Relaxed structures: Ge3C

The amount of Ga in Ge3C was varied, by putting it in place of one Ge atom (site 2 of 4) in cells of 32, 16 and 8 atoms. In each cell the atoms and the lattice relaxed.

Ga substituting for Ge (site 2 of 4) in Ge3C (P-4m2), 4.17% Ga, relaxed in PBEsol (GPAW):
{"group": "I-4m2", "cell": {"a": 7.193, "c": 20.863}, "sites": [["C", "8i", 0, 0.249, 0.5496], ["C", "8i", 0, 0.2574, 0.0506], ["Ga", "2a", 0, 0, 0], ["Ge", "2b", 0, 0, 0.5], ["Ge", "2c", 0, 0.5, 0.25], ["Ge", "2d", 0, 0.5, 0.75], ["Ge", "4e", 0, 0, 0.2476], ["Ge", "4f", 0, 0.5, 0.0013], ["Ge", "8i", 0, 0.2467, 0.3223], ["Ge", "8i", 0, 0.2517, 0.8248], ["Ge", "16j", 0.2471, 0.2512, 0.3994]]}

Ga substituting for Ge (site 2 of 4) in Ge3C (P-4m2), 8.33% Ga, relaxed in PBEsol (GPAW):
{"group": "I-42m", "cell": {"a": 5.054, "c": 21.12}, "sites": [["C", "8i", 0.2423, 0.2423, 0.5507], ["Ga", "2a", 0, 0, 0], ["Ge", "2b", 0, 0, 0.5], ["Ge", "4e", 0, 0, 0.2534], ["Ge", "8h", 0, 0.5, 0.0996], ["Ge", "8i", 0.242, 0.242, 0.8234]]}

Ga substituting for Ge (site 2 of 4) in Ge3C (P-4m2), 16.7% Ga, relaxed in PBEsol (GPAW) (doubtful):
8
Lattice="3.5299 0 0 0 3.5299 0 0 0 10.8532" pbc="T T T"
Ga 1.765 1.765 0
C 1.765 0 1.139
Ge 0 0 2.127
Ge 0 1.765 3.842
Ge 1.765 1.765 5.427
Ge 1.765 0 7.011
Ge 0 0 8.727
C 0 1.765 9.714
